Crystal record: K4CuAgP2 (C2/m)

This crystal was built from K2AuP (Cmcm) by replacing 50% of the Au by Ag in an ordered pattern, then replacing Au by Cu.

Method
VASP relaxed the cell in PBEsol, with PBE PAW potentials (P, K_sv, Cu, Ag), a 520 eV cutoff, Gaussian smearing of 0.1 eV. A copy was also relaxed with the machine-learned potential PET-OMAD-S.

Computing times, on virtual CPUs of a shared server
Method | k-points | One run
PBEsol (VASP) | 6×6×6 | 4 min on 2 CPUs
PET-OMAD-S | n/a | under 1 s on 1 CPU
One run is the wall time to compute the 8-atom cell from scratch, at fixed geometry with those k-points, plus any analysis of its bands, orbitals and charges, which differs between methods.

The formation energy's elemental references include orthorhombic P.

Structure
The crystal is monoclinic (C2/m). Its primitive cell in POSCAR format:
K4CuAgP2
1.0
-4.8869 3.75 0.0497
4.8869 3.75 0.0497
0 -0.0825 -5.7563
P K Ag Cu
2 4 1 1
Direct
0.2574 0.2574 0.7672
0.7426 0.7426 0.2328
0.3117 0.971 0.2494
0.6883 0.029 0.7506
0.029 0.6883 0.7506
0.971 0.3117 0.2494
0.5 0.5 0.5
0.5 0.5 0

Stability
At 0 K, PET-OMAD-S finds no imaginary vibration in a supercell of 64 atoms.

Properties
Property | Method and value
Band gap (eV) | PBEsol gives 1.11
Formation energy (eV/atom) | PBEsol gives −0.329, PET-OMAD-S gives −0.330
Volume per atom (Å³) | PBEsol gives 26.37, PET-OMAD-S gives 26.29
Bulk modulus (GPa) | PET-OMAD-S gives 22
Harmonic-mean electron mass (m_e) | PBEsol gives 0.379
Harmonic-mean hole mass (m_e) | PBEsol gives 1.86

In PBEsol the gap is indirect.